Relaxed structures: ZrTiMn4

The outermost plane of Mn on both faces of a (10-10) film of ZrTiMn4 was replaced by Cr, Fe or Co. The film has 36 atoms in its cell. They relaxed, at the in-plane lattice that an earlier step gave it.

A (10-10) film of ZrTiMn4, about 12 Å thick, relaxed in PBEsol:
36
Lattice="4.765 0 0 0 7.9066 0 0 0 24.0813" pbc="T T F"
Zr 0 0.33 6.402
Ti 0 3.525 6.725
Mn 2.383 1.884 6.782
Mn 1.205 5.822 7.247
Mn 3.56 5.822 7.247
Mn 2.383 7.874 7.721
Mn 2.383 3.977 7.885
Mn 1.121 2.003 8.607
Mn 3.644 2.003 8.607
Zr 0 7.355 9.245
Ti 0 4.402 9.347
Mn 2.383 5.846 9.395
Zr 2.383 0.529 10.635
Mn 0 2.024 10.638
Ti 2.383 3.471 10.671
Mn 1.219 5.868 11.353
Mn 3.546 5.868 11.353
Mn 0 0 12.041
Mn 0 3.953 12.041
Mn 1.219 2.038 12.729
Mn 3.546 2.038 12.729
Ti 2.383 4.436 13.411
Mn 0 5.882 13.444
Zr 2.383 7.377 13.446
Mn 2.383 2.06 14.686
Ti 0 3.505 14.735
Zr 0 0.552 14.836
Mn 1.121 5.903 15.475
Mn 3.644 5.903 15.475
Mn 2.383 3.929 16.196
Mn 2.383 0.032 16.36
Mn 1.205 2.085 16.834
Mn 3.56 2.085 16.834
Mn 2.383 6.022 17.299
Ti 0 4.382 17.356
Zr 0 7.576 17.679

A (10-10) film of ZrTiMn4, about 12 Å thick, relaxed in r2SCAN:
36
Lattice="4.765 0 0 0 7.9066 0 0 0 24.0813" pbc="T T F"
Zr 0 0.278 6.299
Mn 2.383 1.871 6.739
Ti 0 3.522 6.657
Mn 1.228 5.805 7.173
Mn 3.537 5.805 7.173
Mn 2.383 7.87 7.651
Mn 2.383 3.975 7.851
Mn 1.121 1.997 8.565
Mn 3.644 1.997 8.565
Zr 0 7.348 9.187
Ti 0 4.393 9.31
Mn 2.383 5.833 9.372
Zr 2.383 0.521 10.618
Mn 0 2.022 10.61
Ti 2.383 3.467 10.667
Mn 1.217 5.868 11.345
Mn 3.548 5.868 11.345
Mn 0 0 12.041
Mn 0 3.953 12.041
Mn 1.217 2.039 12.737
Mn 3.548 2.039 12.737
Ti 2.383 4.44 13.414
Mn 0 5.884 13.471
Zr 2.383 7.386 13.463
Mn 2.383 2.073 14.709
Ti 0 3.514 14.771
Zr 0 0.558 14.894
Mn 1.121 5.91 15.516
Mn 3.644 5.91 15.516
Mn 2.383 3.932 16.23
Mn 2.383 0.036 16.43
Mn 1.228 2.102 16.908
Mn 3.537 2.102 16.908
Mn 2.383 6.036 17.343
Ti 0 4.384 17.424
Zr 0 7.629 17.783

A (10-10) film of ZrTiMn4, about 12 Å thick, with Cr for the outermost Mn, spin-polarized, relaxed in PBEsol:
36
Lattice="4.765 0 0 0 7.9066 0 0 0 24.2763" pbc="T T F"
Zr 0 0.286 6.474
Ti 0 3.472 6.827
Cr 2.383 1.819 6.866
Mn 1.15 5.779 7.368
Mn 3.615 5.779 7.368
Mn 2.383 7.823 7.808
Mn 2.383 4.007 8.002
Mn 1.133 2 8.676
Mn 3.632 2 8.676
Zr 0 7.367 9.35
Ti 0 4.405 9.467
Mn 2.383 5.833 9.514
Zr 2.383 0.531 10.728
Mn 0 2.025 10.713
Ti 2.383 3.464 10.772
Mn 1.212 5.871 11.46
Mn 3.553 5.871 11.46
Mn 0 0 12.138
Mn 0 3.953 12.138
Mn 1.212 2.035 12.816
Mn 3.553 2.035 12.816
Ti 2.383 4.442 13.504
Zr 2.383 7.376 13.548
Mn 0 5.881 13.564
Mn 2.383 2.074 14.762
Ti 0 3.502 14.81
Zr 0 0.54 14.927
Mn 1.133 5.907 15.601
Mn 3.632 5.907 15.601
Mn 2.383 3.9 16.275
Mn 2.383 0.084 16.468
Mn 1.15 2.128 16.908
Mn 3.615 2.128 16.908
Ti 0 4.434 17.449
Cr 2.383 6.088 17.41
Zr 0 7.621 17.802

A (10-10) film of ZrTiMn4, about 12 Å thick, with Fe for the outermost Mn, spin-polarized, relaxed in PBEsol (doubtful):
36
Lattice="4.765 0 0 0 7.9066 0 0 0 24.2763" pbc="T T F"
Zr 0 0.473 6.538
Fe 2.383 2.025 6.643
Ti 0 3.493 6.817
Mn 1.144 5.856 7.377
Mn 3.621 5.856 7.377
Mn 2.383 7.877 7.858
Mn 2.383 3.977 7.978
Mn 1.163 2.014 8.688
Mn 3.602 2.014 8.688
Ti 0 4.412 9.443
Zr 0 7.386 9.358
Mn 2.383 5.851 9.501
Zr 2.383 0.536 10.742
Mn 0 2.04 10.683
Ti 2.383 3.481 10.766
Mn 1.208 5.87 11.455
Mn 3.557 5.87 11.455
Mn 0 0 12.138
Mn 0 3.953 12.138
Mn 1.208 2.036 12.821
Mn 3.557 2.036 12.821
Ti 2.383 4.426 13.51
Zr 2.383 7.371 13.535
Mn 0 5.867 13.593
Mn 2.383 2.056 14.776
Ti 0 3.495 14.833
Zr 0 0.521 14.918
Mn 1.163 5.893 15.589
Mn 3.602 5.893 15.589
Mn 2.383 3.93 16.298
Mn 2.383 0.029 16.418
Mn 1.144 2.05 16.899
Mn 3.621 2.05 16.899
Ti 0 4.413 17.459
Fe 2.383 5.882 17.633
Zr 0 7.434 17.738

A (10-10) film of ZrTiMn4, about 12 Å thick, with Fe for the outermost Mn, spin-polarized, relaxed in r2SCAN (doubtful):
36
Lattice="4.765 0 0 0 7.9066 0 0 0 24.2763" pbc="T T F"
Zr 0 0.499 6.203
Fe 2.383 2.003 6.189
Ti 0 3.409 6.453
Mn 1.153 5.834 6.973
Mn 3.612 5.834 6.973
Mn 2.383 0.008 7.689
Mn 2.383 3.959 7.747
Mn 1.183 2.063 8.444
Mn 3.582 2.063 8.444
Ti 0 4.417 9.231
Mn 2.383 5.83 9.21
Zr 0 7.396 9.155
Mn 0 2.082 10.647
Zr 2.383 0.525 10.678
Ti 2.383 3.496 10.687
Mn 1.211 5.83 11.402
Mn 3.554 5.83 11.402
Mn 0 0 12.138
Mn 0 3.953 12.138
Mn 1.211 2.076 12.875
Mn 3.554 2.076 12.875
Ti 2.383 4.411 13.589
Mn 0 5.824 13.63
Zr 2.383 7.382 13.598
Ti 0 3.49 15.045
Zr 0 0.511 15.121
Mn 2.383 2.077 15.066
Mn 1.183 5.843 15.832
Mn 3.582 5.843 15.832
Mn 2.383 3.947 16.529
Mn 2.383 7.898 16.588
Mn 1.153 2.072 17.304
Mn 3.612 2.072 17.304
Ti 0 4.498 17.823
Fe 2.383 5.904 18.087
Zr 0 7.408 18.073

A (10-10) film of ZrTiMn4, about 12 Å thick, with Co for the outermost Mn, spin-polarized, relaxed in PBEsol (doubtful):
36
Lattice="4.765 0 0 0 7.9066 0 0 0 24.2763" pbc="T T F"
Zr 0 0.466 6.525
Co 2.383 1.984 6.682
Ti 0 3.476 6.809
Mn 1.13 5.845 7.387
Mn 3.635 5.845 7.387
Mn 2.383 7.868 7.852
Mn 2.383 3.975 7.962
Mn 1.155 2.014 8.689
Mn 3.61 2.014 8.689
Ti 0 4.4 9.438
Zr 0 7.388 9.355
Mn 2.383 5.848 9.502
Zr 2.383 0.535 10.74
Mn 0 2.033 10.708
Ti 2.383 3.478 10.764
Mn 1.211 5.869 11.449
Mn 3.554 5.869 11.449
Mn 0 0 12.138
Mn 0 3.953 12.138
Mn 1.211 2.038 12.827
Mn 3.554 2.038 12.827
Ti 2.383 4.429 13.512
Zr 2.383 7.372 13.536
Mn 0 5.874 13.568
Mn 2.383 2.059 14.774
Ti 0 3.507 14.838
Zr 0 0.519 14.922
Mn 1.155 5.893 15.588
Mn 3.61 5.893 15.588
Mn 2.383 3.931 16.314
Mn 2.383 0.038 16.425
Mn 1.13 2.061 16.89
Mn 3.635 2.061 16.89
Ti 0 4.431 17.467
Co 2.383 5.923 17.594
Zr 0 7.44 17.751

A (10-10) film of ZrTiMn4, about 12 Å thick, with Co for the outermost Mn, spin-polarized, relaxed in r2SCAN (doubtful):
36
Lattice="4.765 0 0 0 7.9066 0 0 0 24.2763" pbc="T T F"
Zr 0 0.578 6.278
Co 2.383 2.131 6.436
Ti 0 3.485 6.516
Mn 1.152 5.885 6.909
Mn 3.613 5.885 6.909
Mn 2.383 0.042 7.742
Mn 2.383 4.005 7.881
Mn 1.179 2.05 8.523
Mn 3.586 2.05 8.523
Ti 0 4.382 9.199
Mn 2.383 5.89 9.188
Zr 0 7.435 9.166
Zr 2.383 0.582 10.722
Mn 0 2.101 10.69
Ti 2.383 3.475 10.689
Mn 1.191 5.84 11.314
Mn 3.574 5.84 11.314
Mn 0 0 12.138
Mn 0 3.953 12.138
Mn 1.191 2.067 12.962
Mn 3.574 2.067 12.962
Ti 2.383 4.432 13.587
Mn 0 5.805 13.586
Zr 2.383 7.325 13.555
Zr 0 0.471 15.111
Mn 2.383 2.016 15.088
Ti 0 3.525 15.078
Mn 1.179 5.857 15.753
Mn 3.586 5.857 15.753
Mn 2.383 3.901 16.395
Mn 2.383 7.864 16.534
Mn 1.152 2.022 17.367
Mn 3.613 2.022 17.367
Ti 0 4.421 17.76
Co 2.383 5.775 17.84
Zr 0 7.329 17.998
